Orthorhombic Ca2LaPt2PdGe3 from first principles

This crystal was built from Ca2LaPt2PdSn3 (Amm2) by replacing Sn by Ge.

Structure relaxed by PBEsol in a DFT program. Relaxed separately: the hybrid HSE06, the machine-learned potential PET-OMat-S and r2SCAN.

Computing times, on virtual CPUs of a shared AMD EPYC server
Method | k-points | One run
PBEsol | 8×5×5 | 76 s on 1 CPU
r2SCAN | 8×5×5 | 69 s on 1 CPU
HSE06 | 8×5×5 | 2 min on 6 CPUs
PET-OMat-S | n/a | under 1 s on 1 CPU
PBEsol+DMFT (w2dynamics) | 8×6×6 | not given
One run is the wall time to compute the 9-atom cell from scratch, at fixed geometry with those k-points, plus any analysis of its bands, orbitals and charges, which differs between methods. DMFT's k-points and times are for primitive cells, which can have fewer atoms, and one run covers its bands and all the iterations of its loop.

HSE06 tends to make a metal's bands too wide and its moments too large, so a GGA is often nearer to measurement. The density of states is a broadened average over interpolated bands, and can be 20% or more from the value at the Fermi level itself.

The crystal is orthorhombic (Amm2). Its primitive cell in extended XYZ format, in Å:
9
Lattice="4.0638 0 0 0 6.1484 3.5502 0 -6.1484 3.5502" pbc="T T T"
Ca 0 -3.617 3.567
Ca 0 3.617 3.567
Pd 0 0 5.662
Ge 2.032 0 0.232
Ge 2.032 1.56 4.8
Ge 2.032 -1.56 4.8
La 0 0 2.645
Pt 2.032 2.068 2.145
Pt 2.032 -2.068 2.145

Formation energy (eV/atom): PBEsol gives −0.854, HSE06 gives −0.903, PET-OMat-S gives −0.851, r2SCAN gives −0.882
Volume per atom (Å³): PBEsol gives 19.71, HSE06 gives 20.24, PET-OMat-S gives 20.70, r2SCAN gives 20.27
Bulk modulus (GPa): PBEsol gives 96, PET-OMat-S gives 85, r2SCAN gives 92
Density of states at E_F (states/eV per atom): PBEsol gives 0.51, HSE06 gives 0.41, r2SCAN gives 0.48
Shear modulus (GPa): PBEsol gives 40, PET-OMat-S gives 34, r2SCAN gives 38
Debye temperature from elasticity (K): PBEsol gives 263, PET-OMat-S gives 246, r2SCAN gives 257
Highest phonon at Γ (cm⁻¹): PBEsol gives 237, PET-OMat-S gives 231, r2SCAN gives 237

It has no band gap in PBEsol. It has none in HSE06 either. Dynamical mean-field theory (PBEsol+DMFT in w2dynamics; U = 5.1 eV and J = 0.7 eV on Pd d; no 4f states) describes the paramagnet at 600 K. Such results depend on U and J. The paramagnet is a Fermi liquid. It has a mass enhancement of 1.0 and no large unscreened d moment.

At 0 K, PBEsol finds no imaginary vibration at the zone centre.